Monoclinic FeCu4Al5 from first principles

The starting structure is that of AlCu (C2/m), with 1/5 of the Cu replaced by Fe in one ordered arrangement.

The DFT code relaxed the cell in PBEsol, with the DFT code's soft PAW datasets, plane waves to 420 eV, Gaussian smearing of 0.1 eV. A copy was also relaxed with the machine-learned potential PET-OMat-S.

Computing times, on virtual CPUs of a shared Intel Xeon (Granite Rapids) server
Method | k-points | One run
PBEsol | 8×8×8 | 49 s on 16 CPUs
PET-OMat-S | n/a | under 1 s on 1 CPU
One run is the wall time to compute the 10-atom cell from scratch, at fixed geometry with those k-points, plus any analysis of its bands, orbitals and charges, which differs between methods.

The density of states is a broadened average over interpolated bands, and can be 20% or more from the value at the Fermi level itself. Bulk FeCu4Al5 was computed with parallel spins. At its relaxed geometry under PBEsol, the lower of two antiparallel starts ends within 15 meV per magnetic atom, so the true order is left open.

The crystal is monoclinic (C2/m). Its primitive cell in extended XYZ format, in Å:
10
Lattice="0 -3.9977 0 -5.9632 1.9988 -0.1595 -2.1989 1.9988 -5.6795" pbc="T T T"
Al -4.081 0 -2.92
Al -4.487 1.999 -4.884
Al -3.675 -1.999 -0.955
Al -7.538 1.999 -4.626
Al -0.625 -1.999 -1.214
Fe 0 0 0
Cu -2.063 0 -1.618
Cu -6.099 0 -4.221
Cu -5.663 1.999 -2.666
Cu -2.499 -1.999 -3.173

At 0 K, PET-OMat-S finds no imaginary vibration in a supercell of 80 atoms.

Property | PBEsol | PET-OMat-S
Formation energy (eV/atom) | −0.217 | −0.201
Spin moment per atom (μB) | 0.07 | n/a
Volume per atom (Å³) | 13.40 | 13.78
Bulk modulus (GPa) | n/a | 113
Density of states at E_F (states/eV per atom) | 0.42 | n/a

It has no band gap in PBEsol. The force field EAM disagrees on the bulk modulus, giving 68 GPa.